Sn7Si3C4 (R3m)

Sn7Si3C4 was derived from Ge7Si3C4 (R3m; itself made from Ge by substitution) by replacing Ge by Sn.

The DFT code relaxed the cell in PBEsol, with the DFT code's soft PAW datasets, plane waves to 420 eV, Gaussian smearing of 0.1 eV. A copy was also relaxed with the machine-learned potential PET-MAD-S 1.6.

Computing times, on virtual CPUs of a shared AMD EPYC server
Method | k-points | One run
PBEsol | 10×10×10 | 4 min on 1 CPU
PET-MAD-S 1.6 | n/a | under 1 s on 1 CPU
One run is the wall time to compute the 14-atom cell from scratch, at fixed geometry with those k-points, plus any analysis of its bands, orbitals and charges, which differs between methods.

An atom moved by 0.8 Å as the cell relaxed, so its bonds may not be those that it was built with. The cell's proportions changed by 36% as it relaxed. A machine-learned potential finds that this structure, once disturbed, distorts and gains at least 98 meV per atom. PBEsol: This metal's phonons change too much with the k-mesh or smearing to give. The formation energy's elemental references include diamond-cubic C. The density of states is a broadened average over interpolated bands, and can be 20% or more from the value at the Fermi level itself.

The crystal is trigonal (R3m). Its primitive cell in extended XYZ format, in Å:
14
Lattice="-1.6741 2.8996 0 1.6741 2.8996 0 -1.6741 -0.9665 -27.793" pbc="T T T"
C 0 3.866 -6.275
C 0 3.866 -7.712
C -1.674 2.9 -10.811
C -1.674 0.967 -20.164
Si 0 1.933 -27.692
Si -1.674 2.9 -20.599
Si -1.674 2.9 -23.029
Sn 0 1.933 -2.177
Sn 0 1.933 -5.185
Sn -1.674 2.9 -8.711
Sn 0 1.933 -11.73
Sn 0 1.933 -14.646
Sn -1.674 0.967 -17.815
Sn 0 1.933 -24.953

Method | Formation energy (eV/atom) | Volume per atom (Å³) | Density of states within 0.4 eV of E_F (states/eV per atom)
PBEsol | 0.581 | 19.27 | 0.34
PET-MAD-S 1.6 | 0.664 | 19.80 | n/a

It has no band gap in PBEsol.

At 0 K, PBEsol finds it unstable, with imaginary vibration at the zone centre (down to 42i cm⁻¹). In PBEsol it is unstable against its elements.